Crystal record: W4Nb3 (I4/mmm)

This crystal was modelled from Ta4Mo3 (I4/mmm) by replacing Mo by Nb, then replacing Ta by W.

How was it computed?
r2SCAN: meta-GGA DFT (our DFT code), gave the structure
PBEsol: plane-wave DFT (our DFT code), relaxed for itself
PET-OMat-S: machine-learned potential, relaxed for itself

Computing times, on virtual CPUs of a shared AMD EPYC server
Method | k-points | One run
r2SCAN (our DFT code) | 11×11×11 | 78 s on 1 CPU
r2SCAN (VASP) | 11×11×11 | not given
PBEsol (our DFT code) | 11×11×11 | 53 s on 1 CPU
mBEEF (VASP) | 11×11×11 | not given
r2SCAN+SOC (our DFT code) | 11×11×11 | 89 s on 2 CPUs
HSE06 (our DFT code) | 9×9×9 | 30 s on 12 CPUs
PET-OMat-S | n/a | under 1 s on 1 CPU
One run is the wall time to compute the 7-atom cell from scratch, at fixed geometry with those k-points, plus any analysis of its bands, orbitals and charges, which differs between methods.

The density of states is a broadened average over interpolated bands, and can be 20% or more from the value at the Fermi level itself.

Where are the atoms?
The crystal is tetragonal (I4/mmm). Its primitive cell in JSON:
{"lattice_angstrom": [[0.0, -3.2145, 0.0], [-3.2145, 0.0, 0.0], [1.6073, -1.6073, -11.2945]], "species": ["Nb", "Nb", "Nb", "W", "W", "W", "W"], "fractional": [[0.0, 0.0, 0.0], [0.1429, 0.8571, 0.7141], [0.8571, 0.1429, 0.2859], [0.2837, 0.7163, 0.4327], [0.7163, 0.2837, 0.5673], [0.428, 0.572, 0.144], [0.572, 0.428, 0.856]]}

What does the calculation predict?
Property | Method and value
Formation energy (eV/atom) | r2SCAN gives −0.050, PBEsol gives −0.060, PET-OMat-S gives −0.029
Volume per atom (Å³) | r2SCAN gives 16.67, PBEsol gives 16.36, PET-OMat-S gives 16.98
Bulk modulus (GPa) | PBEsol gives 260, PET-OMat-S gives 235
Density of states at E_F (states/eV per atom) | r2SCAN gives 0.50, PBEsol gives 0.48
Shear modulus (GPa) | PBEsol gives 104, PET-OMat-S gives 72
Debye temperature from elasticity (K) | PBEsol gives 349, PET-OMat-S gives 294

It has no band gap in r2SCAN, and the states at the Fermi level are mainly W d and Nb d. It has none in HSE06 either.

What is known of its stability?
At 0 K, r2SCAN finds no imaginary vibration at the zone centre.